Crystal record: Cd2Mg5Hg3S8TeSe (Pm)

This crystal was built from CdZn4S4Te (R3m; itself made from ZnS by substitution) by replacing 50% of the Te by Se in an ordered pattern, then replacing Zn by Hg, then replacing 62.5% of the Hg by Mg in an ordered pattern.

The geometry is from PBEsol (VASP, 450 eV cutoff) under symmetry constraints. Single-point runs followed with the hybrid r2SCANh (VASP).

Computing times, on virtual CPUs of a shared server
Method | k-points | One run
PBEsol (VASP) | 5×3×1 | not given
TASK (GPAW) | 5×3×1 | 14 min on 8 CPUs
r2SCANh (VASP) | 3×2×1 | not given
One run is the wall time to compute the 20-atom cell from scratch, at fixed geometry with those k-points, plus any analysis of its bands, orbitals and charges, which differs between methods.

Spin-orbit coupling is left out of the properties listed below, though the crystal holds Hg and Te. The formation energy's elemental references include the S8 molecule.

The crystal is monoclinic (Pm). Its primitive cell in POSCAR format:
Cd2Mg5Hg3S8TeSe
1.0
0 -4.1575 0
7.118 0 -0.0276
-2.4433 0 16.9492
S Mg Hg Cd Se Te
8 5 3 2 1 1
Direct
0 0.0841 0.2558
0.5 0.5881 0.2523
0.5 0.9906 0.4532
0 0.4917 0.4531
0 0.239 0.6523
0.5 0.7114 0.6412
0 0.9522 0.8384
0.5 0.4379 0.8428
0 0.7363 0.2081
0.5 0.2381 0.2184
0 0.5417 0.5978
0 0.2705 0.7971
0 0.9685 0.9805
0.5 0.0468 0.6045
0.5 0.7549 0.7917
0.5 0.4906 0.9949
0 0.1383 0.405
0.5 0.6389 0.4025
0 0.6887 0.0548
0.5 0.1581 0.0554

At 0 K, the machine-learned potential MACE-MPA-0 finds no imaginary vibration in a supercell of 40 atoms. Its PBEsol energy of mixing from Cd2Hg8S8TeSe and Cd2Mg8S8TeSe in the Pm structure is +9 meV/atom.

Property | PBEsol | r2SCANh
Band gap (eV) | 0.31 | 1.33
Formation energy (eV/atom) | −0.805 | n/a
Volume per atom (Å³) | 25.07 | n/a

In PBEsol the gap is direct in this ordered cell; the valence edge is mainly Te p and Se p. Local-orbital LDA in the program CP2K has no result, as its relaxation didn't settle in 14 steps.